Crystal record: Pb2H3Br (P-3m1)

Pb2H3Br was built from Eu2H3Br (P-3m1) by replacing Eu by Pb.

We optimised the atoms and lattice with plane-wave PBEsol in VASP, keeping the symmetry. We then ran EV93 (VASP) on the result. For comparison we relaxed it with the machine-learned potential SevenNet-0 and r2SCAN (VASP).

Computing times, on virtual CPUs of a shared Intel Xeon server
Method | k-points | One run
PBEsol (VASP) | 11×11×6 | 1.7 min on 1 CPU
EV93 (VASP) | 11×11×6 | 92 s on 1 CPU
r2SCAN (VASP) | 11×11×6 | 2.1 min on 2 CPUs
HSE06 (VASP) | 10×10×6 | 12 min on 16 CPUs
SevenNet-0 | n/a | under 1 s on 1 CPU
One run is the wall time to compute the 6-atom cell from scratch, at fixed geometry with those k-points, plus any analysis of its bands, orbitals and charges, which differs between methods. HSE06 (VASP) takes its exact exchange from every second k-point along each axis.

A machine-learned potential finds that this structure, once disturbed, distorts and gains at least 130 meV per atom. Spin-orbit coupling is left out of the properties listed below, though the crystal holds Pb. The formation energy's elemental references include the Br2 molecule. EV93 is Engel and Vosko's GGA, whose exchange was fitted to atoms' potentials and not to energies. EV93 typically makes a semiconductor's gap 0.6 eV too narrow. The density of states is a broadened average over interpolated bands, and can be 20% or more from the value at the Fermi level itself.

The crystal is trigonal, P-3m1 (No. 164), with a = 4.092 Å, c = 7.069 Å. Its sites are H 1a (0, 0, 0), 2d (2/3, 1/3, 0.128); Br 1b (0, 0, 1/2); Pb 2d (1/3, 2/3, 0.183).

At 0 K, r2SCAN finds it unstable, with imaginary vibration at the zone centre (down to 599i cm⁻¹). In PBEsol it is unstable against its elements.

Property | Method and value
Band gap (eV) | PBEsol gives 0.00, EV93 gives 0.10
Formation energy (eV/atom) | PBEsol gives 0.052, SevenNet-0 gives 0.099, r2SCAN gives 0.042
Volume per atom (Å³) | PBEsol gives 17.08, SevenNet-0 gives 17.76, r2SCAN gives 17.94
Density of states at E_F (states/eV per atom) | PBEsol gives 0.06
Highest phonon at Γ (cm⁻¹) | SevenNet-0 gives 689, r2SCAN gives 876

It has no band gap in PBEsol, and the states at the Fermi level are mainly Pb p and H s. It has none in HSE06 either.